Rb4Sb3Br3 (Cm)

Rb4Sb3Br3 was built from K4Sb3Br3 (Cm; itself made from K2S3 by substitution) by replacing K by Rb.

Structure relaxed by PBEsol in the program VASP. Relaxed separately: the machine-learned potential PET-OMAD-S.

Computing times, on virtual CPUs of a shared server
Method | k-points | One run
PBEsol (VASP) | 5×5×3 | 3.3 min on 2 CPUs
PET-OMAD-S | n/a | under 1 s on 1 CPU
One run is the wall time to compute the 10-atom cell from scratch, at fixed geometry with those k-points, plus any analysis of its bands, orbitals and charges, which differs between methods.

A machine-learned potential finds that this structure, once disturbed, distorts and gains at least 109 meV per atom. The density of states is a broadened average over interpolated bands, and can be 20% or more from the value at the Fermi level itself. The formation energy's elemental references include the Br2 molecule.

Formation energy (eV/atom): PBEsol gives −0.952, PET-OMAD-S gives −0.962
Volume per atom (Å³): PBEsol gives 39.83, PET-OMAD-S gives 39.71
Density of states at E_F (states/eV per atom): PBEsol gives 0.43

It has no band gap in PBEsol, and the states at the Fermi level are mainly Sb p. Local-orbital PBE in the program SIESTA disagrees on the volume per atom, giving 43.18 Å³.

At 0 K, PET-OMAD-S finds a vibration that is very soft or unstable.

The crystal is monoclinic, Cm (No. 8), with a = 9.638 Å, b = 8.661 Å, c = 10.404 Å, β = 113.5°. Its sites are Rb 2a (0.962, 0, 0.4350), 2a (0.337, 0, 0.7626), 2a (0.622, 0, 0.5822), 2a (0.168, 0, 0.1529); Br 4b (0.262, 0.210, 0.4610), 2a (0.011, 0, 0.7895); Sb 4b (0.244, 0.340, 0.9720), 2a (0.607, 0, 0.1304).